Relaxed structures: MgGaAlSe2Te2

In MgGaAlSe2Te2, one Se atom in 10 (site 1 of 2) was replaced by Br, Sb or Bi. All runs used one cell of 35 atoms, in which the atoms and the lattice relaxed.

MgGaAlSe2Te2 (P1), relaxed in HSE06:
35
Lattice="2.8791 8.9098 -5.6444 8.9106 -3.1993 -5.6428 -9.0673 2.8583 -5.6385" pbc="T T T"
Al -0.378 8.514 -14.093
Te 1.393 3.971 -12.849
Se -1.805 7.136 -12.73
Se 4.18 7.134 -12.732
Ga 2.813 2.454 -11.258
Mg -0.178 5.709 -11.292
Mg 5.807 5.708 -11.294
Ga -3.196 8.509 -11.257
Ga 2.789 8.507 -11.259
Se 1.401 1.102 -9.794
Se -4.607 7.157 -9.793
Se 1.378 7.156 -9.796
Se 7.363 7.154 -9.798
Te -1.707 3.979 -9.7
Te 4.278 3.978 -9.702
Te 10.263 3.976 -9.704
Te -1.73 10.033 -9.702
Al 2.728 -0.397 -8.451
Al -3.28 5.659 -8.45
Al 2.705 5.657 -8.453
Te -1.51 1.115 -7.206
Te 4.475 1.114 -7.208
Te -1.533 7.169 -7.208
Te 4.452 7.168 -7.21
Se 7.286 -1.777 -7.09
Se -4.707 4.28 -7.088
Se 1.278 4.278 -7.09
Mg 2.905 2.852 -5.652
Mg 2.881 8.906 -5.654
Ga 5.895 -0.404 -5.617
Mg -3.08 2.853 -5.65
Ga -0.113 5.652 -5.617
Se -1.524 4.3 -4.153
Te 1.375 1.122 -4.06
Al -0.198 2.802 -2.81

MgGaAlSe2Te2 (P1), relaxed in PBEsol:
35
Lattice="2.8413 8.8162 -5.6164 8.8034 -3.1458 -5.5784 -8.9641 2.84 -5.6001" pbc="T T T"
Al -0.387 8.449 -13.99
Te 1.413 3.988 -12.771
Se -1.832 7.032 -12.677
Se 4.083 7.03 -12.675
Ga 2.772 2.444 -11.162
Mg -0.181 5.683 -11.207
Mg 5.734 5.681 -11.206
Ga -3.166 8.426 -11.181
Ga 2.748 8.424 -11.18
Se 1.339 1.167 -9.661
Se -4.599 7.149 -9.68
Se 1.315 7.147 -9.679
Se 7.23 7.145 -9.678
Te -1.65 3.925 -9.601
Te 4.265 3.923 -9.6
Te 10.179 3.921 -9.599
Te -1.674 9.905 -9.619
Al 2.686 -0.369 -8.372
Al -3.252 5.613 -8.392
Al 2.662 5.611 -8.391
Te 4.462 1.15 -7.172
Te -1.452 1.152 -7.173
Te -1.476 7.132 -7.192
Te 4.439 7.13 -7.191
Se 7.156 -1.788 -7.058
Se -4.697 4.195 -7.079
Se 1.218 4.193 -7.077
Ga 5.822 -0.394 -5.562
Mg -3.046 2.847 -5.609
Mg 2.869 2.845 -5.608
Ga -0.117 5.588 -5.582
Se -1.55 4.311 -4.081
Te 1.4 1.087 -4.002
Al -0.203 2.774 -2.793
Mg 0.004 0.009 -0.01

Br substituting for Se (site 1 of 2) in MgGaAlSe2Te2 (P1), 1 in 10, spin-polarized, relaxed in HSE06:
35
Lattice="2.9505 9.0143 -5.7945 8.9409 -3.1374 -5.7327 -9.0427 2.8782 -5.685" pbc="T T T"
Al -0.268 8.705 -14.318
Te 1.468 4.269 -13.245
Se -1.702 7.306 -12.972
Se 4.248 7.146 -12.793
Ga 2.875 2.67 -11.622
Mg -0.069 5.862 -11.548
Ga -3.105 8.631 -11.472
Mg 5.926 5.782 -11.352
Ga 2.865 8.64 -11.398
Se -4.457 7.23 -10.006
Se 1.451 7.271 -9.953
Se 7.508 7.351 -10.005
Te -1.522 4.083 -9.923
Te 10.312 4.153 -9.942
Te -1.648 10.171 -9.915
Te 4.353 4.078 -9.834
Br 1.287 0.814 -9.656
Al -3.106 5.745 -8.648
Al 2.796 5.769 -8.615
Al 2.756 -0.573 -8.345
Te 4.534 7.31 -7.369
Te 4.443 1.126 -7.299
Se -4.558 4.39 -7.345
Te -1.451 7.297 -7.326
Se 7.379 -1.616 -7.221
Te -1.513 1.156 -7.192
Se 1.371 4.401 -7.203
Mg 2.836 8.93 -5.876
Mg -3.12 2.965 -5.75
Ga 5.963 -0.313 -5.702
Mg 2.927 2.927 -5.731
Ga -0.089 5.728 -5.743
Se -1.518 4.379 -4.279
Te 1.396 1.196 -4.11
Al -0.172 2.922 -2.903

Br substituting for Se (site 1 of 2) in MgGaAlSe2Te2 (P1), 1 in 10, spin-polarized, relaxed in PBEsol:
35
Lattice="2.8676 8.8888 -5.7794 8.8045 -3.0982 -5.6664 -8.9236 2.8822 -5.6702" pbc="T T T"
Al -0.32 8.622 -14.248
Te 1.448 4.309 -13.221
Se -1.766 7.176 -12.955
Se 4.099 7.014 -12.755
Ga 2.719 2.633 -11.582
Mg -0.114 5.822 -11.481
Ga -3.098 8.538 -11.431
Mg 5.77 5.697 -11.263
Ga 2.769 8.533 -11.344
Te 10.194 4.091 -9.861
Se -4.465 7.222 -9.911
Se 1.342 7.236 -9.852
Se 7.298 7.287 -9.895
Te -1.594 10.005 -9.86
Te 4.229 3.944 -9.763
Te -1.476 4.019 -9.819
Br 1.324 0.891 -9.588
Al -3.098 5.699 -8.6
Al 2.704 5.692 -8.57
Al 2.742 -0.562 -8.258
Se -4.58 4.31 -7.351
Te 4.491 7.232 -7.377
Te 4.428 1.165 -7.255
Te -1.421 7.264 -7.317
Se 7.212 -1.634 -7.192
Te -1.454 1.207 -7.175
Se 1.272 4.3 -7.19
Mg 2.803 8.857 -5.885
Mg 2.861 2.905 -5.688
Mg -3.102 2.968 -5.731
Ga -0.117 5.67 -5.716
Ga 5.861 -0.319 -5.631
Se -1.574 4.403 -4.218
Te 1.397 1.161 -4.047
Al -0.205 2.906 -2.904

Br substituting for Se (site 1 of 2) in MgGaAlSe2Te2 (P1), 1 in 10, spin-polarized, relaxed in r2SCAN:
35
Lattice="2.9366 8.9875 -5.8294 8.9164 -3.1196 -5.745 -9.0167 2.8829 -5.7069" pbc="T T T"
Al -0.277 8.692 -14.378
Te 1.472 4.287 -13.293
Se -1.707 7.285 -13.029
Se 4.227 7.132 -12.853
Ga 2.851 2.668 -11.686
Mg -0.075 5.863 -11.589
Ga -3.098 8.616 -11.525
Ga 2.848 8.623 -11.451
Mg 5.894 5.775 -11.399
Te -1.504 4.075 -9.957
Te 10.297 4.153 -9.99
Se -4.448 7.231 -10.045
Se 1.437 7.268 -9.991
Se 7.474 7.335 -10.047
Te -1.641 10.151 -9.966
Te 4.324 4.055 -9.889
Br 1.284 0.853 -9.663
Al -3.1 5.74 -8.686
Al 2.777 5.755 -8.655
Al 2.749 -0.553 -8.366
Se -4.551 4.381 -7.384
Te -1.442 7.291 -7.359
Te 4.526 7.294 -7.404
Te 4.447 1.14 -7.317
Se 7.36 -1.612 -7.243
Te -1.511 1.171 -7.206
Se 1.358 4.383 -7.238
Mg 2.844 8.926 -5.903
Mg 2.917 2.929 -5.754
Mg -3.12 2.977 -5.767
Ga -0.089 5.717 -5.773
Ga 5.947 -0.314 -5.716
Se -1.52 4.385 -4.294
Te 1.399 1.196 -4.129
Al -0.178 2.919 -2.919

Sb substituting for Se (site 1 of 2) in MgGaAlSe2Te2 (P1), 1 in 10, spin-polarized, relaxed in HSE06:
35
Lattice="2.9119 8.9973 -5.7132 8.8951 -3.1355 -5.621 -9.108 2.8493 -5.7336" pbc="T T T"
Al -0.358 8.624 -14.222
Te 1.351 4.114 -13.018
Se -1.797 7.264 -12.849
Se 4.224 7.174 -12.704
Ga 2.769 2.613 -11.369
Mg -0.179 5.821 -11.404
Ga -3.223 8.62 -11.384
Mg 5.871 5.813 -11.252
Ga 2.817 8.592 -11.303
Sb 1.244 1.043 -9.937
Se -4.591 7.226 -9.916
Se 1.388 7.233 -9.859
Te -1.73 10.141 -9.852
Te -1.666 4.043 -9.798
Te 4.296 4.051 -9.777
Te 10.243 4.061 -9.79
Se 7.447 7.307 -9.816
Al -3.254 5.736 -8.562
Al 2.729 5.716 -8.532
Al 2.721 -0.397 -8.31
Te -1.514 7.245 -7.297
Te 4.46 7.247 -7.295
Se 7.152 -1.634 -7.215
Te -1.488 1.1 -7.247
Te 4.458 1.184 -7.16
Se 1.306 4.331 -7.151
Se -4.69 4.368 -7.217
Mg 2.627 8.893 -5.941
Mg -3.12 2.896 -5.75
Ga -0.147 5.682 -5.703
Ga 5.909 -0.302 -5.585
Mg 2.896 2.938 -5.631
Se -1.551 4.328 -4.247
Te 1.359 1.168 -4.066
Al -0.212 2.874 -2.855

Sb substituting for Se (site 1 of 2) in MgGaAlSe2Te2 (P1), 1 in 10, spin-polarized, relaxed in PBEsol:
35
Lattice="2.8589 8.9099 -5.6725 8.7662 -3.0863 -5.5349 -8.9931 2.8387 -5.6917" pbc="T T T"
Al -0.367 8.561 -14.103
Te 1.359 4.135 -12.902
Se -1.825 7.165 -12.778
Se 4.106 7.057 -12.619
Mg -0.193 5.804 -11.287
Ga -3.195 8.546 -11.294
Ga 2.669 2.6 -11.203
Ga 2.776 8.509 -11.197
Mg 5.777 5.79 -11.124
Se -4.591 7.229 -9.792
Te -1.674 10.015 -9.756
Sb 1.093 1.131 -9.726
Te -1.617 3.993 -9.672
Te 10.15 4.002 -9.667
Se 1.316 7.237 -9.717
Se 7.297 7.301 -9.665
Te 4.267 3.991 -9.642
Al -3.245 5.697 -8.482
Al 2.683 5.681 -8.452
Al 2.65 -0.373 -8.232
Te -1.468 7.216 -7.271
Te 4.447 7.224 -7.262
Se 6.995 -1.641 -7.175
Te -1.421 1.137 -7.195
Se -4.703 4.298 -7.182
Te 4.425 1.214 -7.117
Se 1.237 4.253 -7.134
Mg 2.584 8.822 -5.92
Mg -3.094 2.905 -5.706
Ga -0.156 5.628 -5.663
Mg 2.85 2.935 -5.587
Ga 5.822 -0.289 -5.519
Se -1.579 4.344 -4.173
Te 1.39 1.137 -3.997
Al -0.215 2.854 -2.835

Sb substituting for Se (site 1 of 2) in MgGaAlSe2Te2 (P1), 1 in 10, spin-polarized, relaxed in r2SCAN:
35
Lattice="2.9061 8.9861 -5.7361 8.8801 -3.123 -5.6287 -9.0906 2.8525 -5.7464" pbc="T T T"
Al -0.363 8.623 -14.26
Te 1.358 4.125 -13.04
Se -1.798 7.255 -12.887
Se 4.211 7.167 -12.744
Ga 2.762 2.614 -11.388
Mg -0.179 5.829 -11.431
Ga -3.218 8.612 -11.417
Mg 5.859 5.822 -11.284
Ga 2.812 8.586 -11.337
Sb 1.237 1.059 -9.949
Se -4.586 7.232 -9.939
Se 1.384 7.238 -9.884
Te -1.721 10.13 -9.887
Te -1.654 4.046 -9.823
Te 4.299 4.052 -9.804
Te 10.233 4.063 -9.819
Se 7.431 7.31 -9.844
Al -3.254 5.735 -8.584
Al 2.723 5.714 -8.557
Al 2.715 -0.387 -8.324
Te -1.485 1.111 -7.254
Te -1.507 7.243 -7.316
Te 4.461 7.246 -7.315
Se 7.138 -1.63 -7.232
Te 4.459 1.195 -7.172
Se 1.302 4.326 -7.175
Se -4.687 4.361 -7.239
Mg 2.622 8.886 -5.965
Mg -3.117 2.907 -5.761
Ga -0.146 5.677 -5.722
Ga 5.9 -0.298 -5.598
Mg 2.89 2.945 -5.648
Se -1.549 4.332 -4.256
Te 1.366 1.168 -4.08
Al -0.213 2.873 -2.864

Bi substituting for Se (site 1 of 2) in MgGaAlSe2Te2 (P1), 1 in 10, spin-polarized, relaxed in HSE06:
35
Lattice="2.9187 9.0117 -5.7289 8.9046 -3.1288 -5.6234 -9.1184 2.8539 -5.7438" pbc="T T T"
Al -0.35 8.643 -14.245
Te 1.359 4.145 -13.053
Se -1.791 7.283 -12.873
Se 4.239 7.182 -12.706
Ga 2.77 2.629 -11.393
Mg -0.169 5.84 -11.427
Ga -3.218 8.637 -11.403
Mg 5.892 5.829 -11.255
Ga 2.831 8.604 -11.312
Bi 1.14 1.091 -9.908
Se -4.584 7.239 -9.938
Se 1.401 7.243 -9.869
Te -1.73 10.159 -9.871
Te -1.655 4.06 -9.817
Te 4.313 4.061 -9.797
Te 10.259 4.079 -9.815
Se 7.475 7.328 -9.831
Al 2.747 5.72 -8.552
Al -3.247 5.751 -8.579
Al 2.722 -0.398 -8.303
Te -1.508 7.258 -7.31
Te 4.477 7.258 -7.315
Se 7.15 -1.606 -7.244
Te -1.5 1.098 -7.229
Te 4.463 1.189 -7.162
Se 1.322 4.343 -7.162
Se -4.686 4.383 -7.239
Mg 2.579 8.868 -6.027
Mg -3.135 2.911 -5.752
Ga -0.145 5.689 -5.719
Ga 5.922 -0.288 -5.588
Mg 2.905 2.946 -5.636
Se -1.549 4.338 -4.262
Te 1.364 1.177 -4.068
Al -0.206 2.891 -2.868

Bi substituting for Se (site 1 of 2) in MgGaAlSe2Te2 (P1), 1 in 10, spin-polarized, relaxed in PBEsol:
35
Lattice="2.8686 8.9279 -5.6907 8.7852 -3.082 -5.5412 -9.0064 2.8478 -5.6962" pbc="T T T"
Al -0.355 8.586 -14.124
Te 1.378 4.174 -12.939
Se -1.814 7.187 -12.802
Se 4.126 7.07 -12.618
Mg -0.177 5.828 -11.31
Ga -3.185 8.567 -11.314
Ga 2.68 2.618 -11.237
Ga 2.795 8.525 -11.201
Mg 5.803 5.808 -11.127
Se -4.581 7.249 -9.812
Te -1.669 10.034 -9.771
Bi 1.001 1.165 -9.718
Te -1.601 4.019 -9.689
Te 4.291 3.998 -9.665
Te 10.181 4.028 -9.698
Se 1.337 7.247 -9.723
Se 7.336 7.325 -9.686
Al -3.232 5.721 -8.498
Al 2.709 5.683 -8.472
Al 2.655 -0.379 -8.228
Te -1.458 7.238 -7.279
Te 4.474 7.234 -7.287
Se 7 -1.604 -7.209
Te -1.441 1.137 -7.16
Se -4.692 4.32 -7.207
Te 4.429 1.218 -7.121
Se 1.257 4.268 -7.142
Mg 2.532 8.79 -6.027
Mg -3.116 2.926 -5.698
Ga -0.151 5.64 -5.676
Mg 2.861 2.942 -5.589
Ga 5.841 -0.272 -5.524
Se -1.576 4.362 -4.185
Te 1.396 1.149 -3.994
Al -0.206 2.878 -2.847

Bi substituting for Se (site 1 of 2) in MgGaAlSe2Te2 (P1), 1 in 10, spin-polarized, relaxed in r2SCAN:
35
Lattice="2.9132 8.9993 -5.7522 8.8922 -3.1171 -5.6324 -9.1025 2.8576 -5.7559" pbc="T T T"
Al -0.356 8.642 -14.284
Te 1.368 4.155 -13.076
Se -1.793 7.272 -12.911
Se 4.226 7.173 -12.747
Mg -0.168 5.847 -11.456
Ga 2.766 2.627 -11.414
Ga -3.213 8.628 -11.437
Mg 5.88 5.837 -11.289
Ga 2.826 8.596 -11.347
Se -4.581 7.246 -9.961
Bi 1.134 1.108 -9.918
Se 1.398 7.246 -9.895
Se 7.46 7.33 -9.862
Te -1.72 10.146 -9.905
Te -1.644 4.064 -9.842
Te 4.318 4.06 -9.825
Te 10.252 4.08 -9.845
Al 2.742 5.718 -8.578
Al -3.248 5.751 -8.601
Al 2.717 -0.39 -8.319
Se 7.14 -1.603 -7.262
Se -4.682 4.375 -7.261
Te -1.5 7.256 -7.33
Te 4.48 7.256 -7.336
Te -1.5 1.109 -7.234
Te 4.465 1.198 -7.177
Se 1.318 4.337 -7.186
Mg 2.577 8.86 -6.05
Mg -3.133 2.922 -5.761
Mg 2.901 2.952 -5.654
Ga -0.144 5.683 -5.738
Ga 5.917 -0.285 -5.603
Se -1.548 4.343 -4.27
Te 1.371 1.177 -4.083
Al -0.206 2.89 -2.876
